Relaxed structures: Hf6PtAl2

Hydrostatic pressure was applied to Hf6PtAl2. The atoms and the lattice relaxed at each pressure.

Hf6PtAl2 (P-62m), relaxed in rVV10 (Quantum ESPRESSO):
{"group": "P-62m", "cell": {"a": 7.975, "c": 3.344}, "sites": [["Al", "2d", "1/3", "2/3", 0.5], ["Hf", "3f", 0, 0.6024, 0], ["Hf", "3g", 0, 0.2705, 0.5], ["Pt", "1a", 0, 0, 0]]}

Hf6PtAl2 (P-62m), relaxed in OFR2 (VASP):
{"group": "P-62m", "cell": {"a": 7.866, "c": 3.309}, "sites": [["Al", "2d", "1/3", "2/3", 0.5], ["Hf", "3f", 0, 0.6015, 0], ["Hf", "3g", 0, 0.2677, 0.5], ["Pt", "1a", 0, 0, 0]]}

Hf6PtAl2 (P-62m), relaxed in LAK (VASP):
{"group": "P-62m", "cell": {"a": 7.973, "c": 3.379}, "sites": [["Al", "2d", "1/3", "2/3", 0.5], ["Hf", "3f", 0, 0.6012, 0], ["Hf", "3g", 0, 0.2657, 0.5], ["Pt", "1a", 0, 0, 0]]}

Hf6PtAl2 (P-62m), relaxed in HSEsol (our DFT code):
{"group": "P-62m", "cell": {"a": 7.879, "c": 3.32}, "sites": [["Al", "2d", "1/3", "2/3", 0.5], ["Hf", "3f", 0, 0.6017, 0], ["Hf", "3g", 0, 0.2668, 0.5], ["Pt", "1a", 0, 0, 0]]}

Hf6PtAl2 (P-62m), at 2 GPa, relaxed in r2SCAN (our DFT code):
{"group": "P-62m", "cell": {"a": 7.88, "c": 3.319}, "sites": [["Al", "2d", "1/3", "2/3", 0.5], ["Hf", "3f", 0, 0.6013, 0], ["Hf", "3g", 0, 0.2679, 0.5], ["Pt", "1a", 0, 0, 0]]}

Hf6PtAl2 (P-62m), at 2 GPa, relaxed in PBEsol (our DFT code):
{"group": "P-62m", "cell": {"a": 7.833, "c": 3.286}, "sites": [["Al", "2d", "1/3", "2/3", 0.5], ["Hf", "3f", 0, 0.6024, 0], ["Hf", "3g", 0, 0.2696, 0.5], ["Pt", "1a", 0, 0, 0]]}

Hf6PtAl2 (P-62m), at 2 GPa, relaxed in OFR2 (VASP):
{"group": "P-62m", "cell": {"a": 7.83, "c": 3.291}, "sites": [["Al", "2d", "1/3", "2/3", 0.5], ["Hf", "3f", 0, 0.6018, 0], ["Hf", "3g", 0, 0.2684, 0.5], ["Pt", "1a", 0, 0, 0]]}

Hf6PtAl2 (P-62m), at 4 GPa, relaxed in r2SCAN (our DFT code):
{"group": "P-62m", "cell": {"a": 7.845, "c": 3.302}, "sites": [["Al", "2d", "1/3", "2/3", 0.5], ["Hf", "3f", 0, 0.6015, 0], ["Hf", "3g", 0, 0.2686, 0.5], ["Pt", "1a", 0, 0, 0]]}

Hf6PtAl2 (P-62m), at 4 GPa, relaxed in PBEsol (our DFT code):
{"group": "P-62m", "cell": {"a": 7.799, "c": 3.269}, "sites": [["Al", "2d", "1/3", "2/3", 0.5], ["Hf", "3f", 0, 0.6026, 0], ["Hf", "3g", 0, 0.2703, 0.5], ["Pt", "1a", 0, 0, 0]]}

Hf6PtAl2 (P-62m), at 4 GPa, relaxed in OFR2 (VASP):
{"group": "P-62m", "cell": {"a": 7.798, "c": 3.274}, "sites": [["Al", "2d", "1/3", "2/3", 0.5], ["Hf", "3f", 0, 0.602, 0], ["Hf", "3g", 0, 0.2691, 0.5], ["Pt", "1a", 0, 0, 0]]}

Hf6PtAl2 (P-62m), at 6 GPa, relaxed in r2SCAN (our DFT code):
{"group": "P-62m", "cell": {"a": 7.813, "c": 3.285}, "sites": [["Al", "2d", "1/3", "2/3", 0.5], ["Hf", "3f", 0, 0.6017, 0], ["Hf", "3g", 0, 0.2693, 0.5], ["Pt", "1a", 0, 0, 0]]}

Hf6PtAl2 (P-62m), at 6 GPa, relaxed in PBEsol (our DFT code):
{"group": "P-62m", "cell": {"a": 7.767, "c": 3.252}, "sites": [["Al", "2d", "1/3", "2/3", 0.5], ["Hf", "3f", 0, 0.6028, 0], ["Hf", "3g", 0, 0.271, 0.5], ["Pt", "1a", 0, 0, 0]]}

Hf6PtAl2 (P-62m), at 6 GPa, relaxed in OFR2 (VASP):
{"group": "P-62m", "cell": {"a": 7.766, "c": 3.258}, "sites": [["Al", "2d", "1/3", "2/3", 0.5], ["Hf", "3f", 0, 0.6022, 0], ["Hf", "3g", 0, 0.2698, 0.5], ["Pt", "1a", 0, 0, 0]]}

Hf6PtAl2 (P-62m), at 8 GPa, relaxed in r2SCAN (our DFT code):
{"group": "P-62m", "cell": {"a": 7.782, "c": 3.269}, "sites": [["Al", "2d", "1/3", "2/3", 0.5], ["Hf", "3f", 0, 0.6019, 0], ["Hf", "3g", 0, 0.2699, 0.5], ["Pt", "1a", 0, 0, 0]]}

Hf6PtAl2 (P-62m), at 8 GPa, relaxed in PBEsol (our DFT code):
{"group": "P-62m", "cell": {"a": 7.737, "c": 3.236}, "sites": [["Al", "2d", "1/3", "2/3", 0.5], ["Hf", "3f", 0, 0.6031, 0], ["Hf", "3g", 0, 0.2717, 0.5], ["Pt", "1a", 0, 0, 0]]}

Hf6PtAl2 (P-62m), at 8 GPa, relaxed in rVV10 (Quantum ESPRESSO):
{"group": "P-62m", "cell": {"a": 7.834, "c": 3.272}, "sites": [["Al", "2d", "1/3", "2/3", 0.5], ["Hf", "3f", 0, 0.6033, 0], ["Hf", "3g", 0, 0.2731, 0.5], ["Pt", "1a", 0, 0, 0]]}

Hf6PtAl2 (P-62m), at 8 GPa, relaxed in OFR2 (VASP):
{"group": "P-62m", "cell": {"a": 7.736, "c": 3.242}, "sites": [["Al", "2d", "1/3", "2/3", 0.5], ["Hf", "3f", 0, 0.6024, 0], ["Hf", "3g", 0, 0.2704, 0.5], ["Pt", "1a", 0, 0, 0]]}

Hf6PtAl2 (P-62m), at 8 GPa, relaxed in LAK (VASP):
{"group": "P-62m", "cell": {"a": 7.835, "c": 3.311}, "sites": [["Al", "2d", "1/3", "2/3", 0.5], ["Hf", "3f", 0, 0.602, 0], ["Hf", "3g", 0, 0.2683, 0.5], ["Pt", "1a", 0, 0, 0]]}

Hf6PtAl2 (P-62m), at 8 GPa, relaxed in HSEsol (our DFT code):
{"group": "P-62m", "cell": {"a": 7.749, "c": 3.254}, "sites": [["Al", "2d", "1/3", "2/3", 0.5], ["Hf", "3f", 0, 0.6024, 0], ["Hf", "3g", 0, 0.2695, 0.5], ["Pt", "1a", 0, 0, 0]]}

Hf6PtAl2 (P-62m), at 8 GPa, relaxed in HSE06 (our DFT code):
{"group": "P-62m", "cell": {"a": 7.801, "c": 3.28}, "sites": [["Al", "2d", "1/3", "2/3", 0.5], ["Hf", "3f", 0, 0.6022, 0], ["Hf", "3g", 0, 0.2692, 0.5], ["Pt", "1a", 0, 0, 0]]}
